Relaxed structures: Si2CGe

The amount of B in Si2CGe was varied, by putting it in place of one C atom (site 2 of 2) in cells of 32 and 16 atoms. In each cell the atoms and the lattice relaxed.

B substituting for C (site 2 of 2) in Si2CGe (P3m1), 12.5% B, relaxed in PBE (Quantum ESPRESSO):
{"group": "P3m1", "cell": {"a": 6.966, "c": 11.893}, "sites": [["B", "1a", 0, 0, 0.0189], ["C", "1b", "1/3", "2/3", 0.2279], ["C", "3d", 0.3384, 0.1692, 0.2285], ["C", "3d", 0.5011, 0.0022, 0.019], ["Ge", "1a", 0, 0, 0.4745], ["Ge", "1c", "2/3", "1/3", 0.7676], ["Ge", "3d", 0.1674, 0.3348, 0.7637], ["Ge", "3d", 0.5005, 0.0011, 0.4752], ["Si", "1a", 0, 0, 0.2705], ["Si", "1a", 0, 0, 0.8528], ["Si", "1b", "1/3", "2/3", 0.066], ["Si", "1c", "2/3", "1/3", 0.5675], ["Si", "3d", 0.0014, 0.5007, 0.8587], ["Si", "3d", 0.1673, 0.3345, 0.5651], ["Si", "3d", 0.3347, 0.1674, 0.0651], ["Si", "3d", 0.5017, 0.0034, 0.2737]]}

B substituting for C (site 2 of 2) in Si2CGe (P3m1), 25% B, relaxed in PBE (Quantum ESPRESSO):
16
Lattice="1.7372 -3.0088 0 -3.4743 0 0 0 0 -23.9995" pbc="T T T"
Si -1.737 -1.003 -22.321
Ge 0 -2.006 -21.111
Si 0 -2.006 -18.739
Ge -1.737 -1.003 -17.623
Si -1.737 -1.003 -15.219
C 0 0 -14.683
Si 0 0 -12.771
C -1.737 -1.003 -12.221
Si -1.737 -1.003 -10.319
Ge 0 -2.006 -9.213
Si 0 -2.006 -6.837
Ge -1.737 -1.003 -5.714
Si -1.737 -1.003 -3.265
C 0 0 -2.815
Si 0 0 -0.818
B -1.737 -1.003 -0.281
